Computed properties of Cs2YScO4 (P-3m1)

Cs2YScO4 was modelled from Cs2YScS4 (P-3m1) by replacing S by O.

Structure relaxed by HSE06 in the program VASP. Also run on that structure: rSCAN (GPAW). Relaxed separately: r2SCAN (VASP) and the machine-learned potential SevenNet-l3i5.

Computing times, on virtual CPUs of a shared Intel Xeon server
Method | k-points | One run
HSE06 (VASP) | 4×4×1 | not given
r2SCAN (VASP) | 9×9×2 | not given
rSCAN (GPAW) | 9×9×2 | 20 min on 2 CPUs
DD-PBE0 (VASP) | 5×5×1 | not given
SevenNet-l3i5 | n/a | under 1 s on 1 CPU
One run is the wall time to compute the 8-atom cell from scratch, at fixed geometry with those k-points, plus any analysis of its bands, orbitals and charges, which differs between methods. One run of DD-PBE0 (VASP) leaves out the run for its permittivity. Semilocal runs correct the energies, forces and stresses of HSE06 (VASP) for a coarse k-mesh, and a single run's time leaves them out.

The HSE06 k-mesh is coarse, which can put its gap about 0.1 eV off.

The crystal is trigonal (P-3m1). Its primitive cell in extended XYZ format, in Å:
8
Lattice="3.4328 0 0 -1.7164 2.9729 0 0 0 13.5187" pbc="T T T"
O 0 1.982 7.781
O 1.716 0.991 5.738
O 0 1.982 12.37
O 1.716 0.991 1.149
Sc 0 0 6.759
Y 0 0 0
Cs 0 1.982 3.444
Cs 1.716 0.991 10.074

Cs has 6 O at 3.03 Å; Y has 6 O at 2.29 Å; Sc has 6 O at 2.23 Å.

Property | Method and value
Band gap (eV) | HSE06 gives 3.99, r2SCAN gives 3.08, rSCAN gives 3.07
Formation energy (eV/atom) | HSE06 gives −2.696, r2SCAN gives −2.865, SevenNet-l3i5 gives −2.554
Volume per atom (Å³) | HSE06 gives 17.25, r2SCAN gives 17.40, SevenNet-l3i5 gives 17.70
Bulk modulus (GPa) | HSE06 gives 92, r2SCAN gives 93, SevenNet-l3i5 gives 84
Harmonic-mean electron mass (m_e) | r2SCAN gives 0.471, rSCAN gives 0.471
Harmonic-mean hole mass (m_e) | r2SCAN gives 1.33, rSCAN gives 1.31

In HSE06 the gap is indirect; the valence edge is mainly O p; the conduction edge is mainly Cs d and Sc d.

At 0 K, PBEsol in the program VASP finds no imaginary vibration at the zone centre, though SevenNet-l3i5 finds it unstable, with imaginary vibration at the zone centre (down to 97i cm⁻¹).